Relaxed structures: HfZr4N5

The amount of Nb in HfZr4N5 was varied, by putting it in place of one Zr atom (site 2 of 2) in cells of 20 and 10 atoms. In each cell the atoms and the lattice relaxed.

Nb substituting for Zr (site 2 of 2) in HfZr4N5 (I4/mmm), 12.5% Nb, relaxed in r2SCAN (VASP):
20
Lattice="3.2157 3.2157 0 3.216 -3.216 0 1.6079 1.6079 -11.4294" pbc="T T T"
N 3.216 0 -9.211
N 3.216 3.216 -9.218
Zr 1.608 1.608 -9.134
Zr 4.824 1.608 -9.114
Zr 3.216 0 -6.904
Zr 3.216 3.216 -6.871
N 1.608 1.608 -6.811
N 4.824 1.608 -6.814
N 3.216 0 -4.606
N 3.216 3.216 -4.583
Zr 1.608 1.608 -4.506
Zr 4.824 1.608 -4.518
Nb 3.216 0 -2.337
Zr 3.216 3.216 -2.299
N 1.608 1.608 -2.223
N 4.824 1.608 -2.218
N 3.216 0 -0.019
Hf 1.608 1.608 -0.026
Hf 4.824 1.608 -0.011
N 3.216 3.216 -0.011

Nb substituting for Zr (site 2 of 2) in HfZr4N5 (I4/mmm), 12.5% Nb, relaxed in PBEsol (VASP):
20
Lattice="3.1961 3.1961 0 3.1965 -3.1965 0 1.5981 1.5981 -11.33" pbc="T T T"
N 3.196 0 -9.111
Zr 1.598 1.598 -9.061
N 3.196 3.196 -9.118
Zr 4.794 1.598 -9.048
Zr 3.196 0 -6.825
N 1.598 1.598 -6.766
N 4.794 1.598 -6.773
Zr 3.196 3.196 -6.8
N 3.196 0 -4.539
Zr 1.598 1.598 -4.485
Zr 4.794 1.598 -4.497
N 3.196 3.196 -4.535
Nb 3.196 0 -2.288
Zr 3.196 3.196 -2.275
N 1.598 1.598 -2.227
N 4.794 1.598 -2.224
N 3.196 0 -0.019
Hf 1.598 1.598 -0.026
Hf 4.794 1.598 -0.012
N 3.196 3.196 -0.01

Nb substituting for Zr (site 2 of 2) in HfZr4N5 (I4/mmm), 25% Nb, relaxed in r2SCAN (VASP):
10
Lattice="0 -3.2026 0 -3.2026 0 0 1.6013 -1.6013 -11.4023" pbc="T T T"
N 0 -3.203 -9.209
Zr -1.601 -1.601 -9.105
Zr 0 -3.203 -6.862
N -1.601 -1.601 -6.782
N 0 -3.203 -4.577
Zr -1.601 -1.601 -4.454
Nb 0 -3.203 -2.309
N -1.601 -1.601 -2.228
Hf -1.601 -1.601 -0.069
N 0 -3.203 -0.014

Nb substituting for Zr (site 2 of 2) in HfZr4N5 (I4/mmm), 25% Nb, relaxed in PBEsol (VASP):
10
Lattice="0 -3.1833 0 -3.1833 0 0 1.5917 -1.5917 -11.2976" pbc="T T T"
N 0 -3.183 -9.101
Zr -1.592 -1.592 -9.033
Zr 0 -3.183 -6.786
N -1.592 -1.592 -6.737
N 0 -3.183 -4.518
Zr -1.592 -1.592 -4.436
Nb 0 -3.183 -2.278
N -1.592 -1.592 -2.223
Hf -1.592 -1.592 -0.058
N 0 -3.183 -0.021
